Relaxed structures: CaGa4

Films of CaGa4 with (010) faces were cut to different thicknesses. Each has the bulk's composition, and bare surfaces. The in-plane lattice was held at the bulk's, and all atoms relaxed.

CaGa4 (C2/m), relaxed in r2SCAN:
{"group": "C2/m", "cell": {"a": 6.146, "b": 6.08, "c": 6.07, "beta": 119.01}, "sites": [["Ca", "2a", 0, 0, 0], ["Ga", "4h", 0, 0.2303, 0.5], ["Ga", "4i", 0.0939, 0.5, 0.231]]}

CaGa4 (C2/m), relaxed in PBEsol:
{"group": "C2/m", "cell": {"a": 6.109, "b": 6.06, "c": 6.057, "beta": 119.15}, "sites": [["Ca", "2a", 0, 0, 0], ["Ga", "4h", 0, 0.233, 0.5], ["Ga", "4i", 0.0963, 0.5, 0.2304]]}

The (010) surface of CaGa4 (C2/m), 6.1 Å film, relaxed in r2SCAN:
10
Lattice="6.0722 -0.0008 0 -2.9834 5.3697 0 0 0 18.8553" pbc="T T F"
Ga 1.038 3.443 6.933
Ca 3.999 2.467 7.666
Ga 0.965 1.349 8.25
Ga 2.279 5.041 8.329
Ga -0.281 4.906 8.804
Ga 1.878 3.148 10.051
Ga -0.682 3.012 10.526
Ga 3.615 1.335 10.605
Ca 0.581 0.217 11.189
Ga 0.559 4.611 11.922

The (010) surface of CaGa4 (C2/m), 6.1 Å film, relaxed in PBEsol:
10
Lattice="6.0573 -0.0001 0 -2.9754 5.3349 0 0 0 18.8553" pbc="T T F"
Ga 0.939 3.535 6.877
Ca 3.867 2.477 7.599
Ga 0.86 1.463 8.288
Ga 2.183 5.069 8.512
Ga -0.428 4.919 8.739
Ga 2.022 3.083 10.116
Ga -0.589 2.934 10.344
Ga 3.71 1.204 10.567
Ca 0.703 0.191 11.256
Ga 0.655 4.467 11.979

The (010) surface of CaGa4 (C2/m), 9.1 Å film, relaxed in r2SCAN:
15
Lattice="6.0722 -0.0008 0 -2.9834 5.3697 0 0 0 21.8851" pbc="T T F"
Ga 1.431 2.754 6.546
Ga 2.185 4.695 7.79
Ga 1.157 0.698 7.855
Ca 4.579 2.615 8.052
Ga 0.159 5.303 9.307
Ga 1.558 2.74 9.422
Ca 0 0 10.943
Ga 3.529 1.982 10.903
Ga -0.44 3.387 10.982
Ga 1.531 2.629 12.463
Ga 2.93 0.066 12.578
Ca -1.49 2.753 13.833
Ga 1.932 4.671 14.03
Ga 0.904 0.673 14.095
Ga 1.658 2.615 15.339

The (010) surface of CaGa4 (C2/m), 9.1 Å film, relaxed in PBEsol:
15
Lattice="6.0573 -0.0001 0 -2.9754 5.3349 0 0 0 21.8851" pbc="T T F"
Ga 1.261 2.846 6.546
Ga 1.222 0.719 7.834
Ga 2.24 4.698 7.809
Ca 4.524 2.578 8.068
Ga 0.183 5.247 9.289
Ga 1.563 2.74 9.427
Ca 0 0 10.943
Ga 3.521 1.971 10.902
Ga -0.439 3.364 10.983
Ga 1.519 2.595 12.458
Ga 2.899 0.088 12.596
Ca -1.442 2.757 13.817
Ga 0.842 0.636 14.076
Ga 1.86 4.616 14.052
Ga 1.821 2.489 15.339

The (010) surface of CaGa4 (C2/m), 12.1 Å film, relaxed in r2SCAN:
20
Lattice="6.0722 -0.0008 0 -2.9834 5.3697 0 0 0 24.9149" pbc="T T F"
Ga 1.407 2.76 6.63
Ga 2.277 4.67 7.817
Ga 1.235 0.672 7.885
Ca 4.591 2.55 8.033
Ga 0.235 5.25 9.296
Ga 1.584 2.726 9.485
Ga 3.594 1.94 10.883
Ca 0.059 0.001 10.971
Ga -0.451 3.367 10.99
Ga 1.583 2.659 12.418
Ga 2.998 0.025 12.497
Ca 4.522 2.683 13.943
Ga 2.048 4.686 13.925
Ga 0.986 0.744 14.032
Ga 0.013 5.328 15.43
Ga 1.362 2.804 15.619
Ca -0.011 0.134 16.882
Ga 3.346 2.013 17.029
Ga -0.68 3.384 17.098
Ga 0.19 5.293 18.285

The (010) surface of CaGa4 (C2/m), 12.1 Å film, relaxed in PBEsol:
20
Lattice="6.0573 -0.0001 0 -2.9754 5.3349 0 0 0 24.9149" pbc="T T F"
Ga 1.237 2.844 6.655
Ga 1.31 0.678 7.855
Ga 2.332 4.659 7.859
Ca 4.521 2.487 8.053
Ga 0.253 5.177 9.309
Ga 1.587 2.702 9.49
Ga 3.579 1.918 10.901
Ga -0.451 3.315 10.992
Ca -2.896 5.333 10.962
Ga 1.584 2.663 12.416
Ga 2.986 0.005 12.498
Ga 2.045 4.687 13.923
Ga 0.991 0.75 14.014
Ca 4.49 2.669 13.953
Ga 0.007 5.301 15.425
Ga 1.341 2.825 15.606
Ca 0.048 0.18 16.862
Ga 3.26 1.989 17.059
Ga -0.738 3.344 17.056
Ga 0.357 5.158 18.26
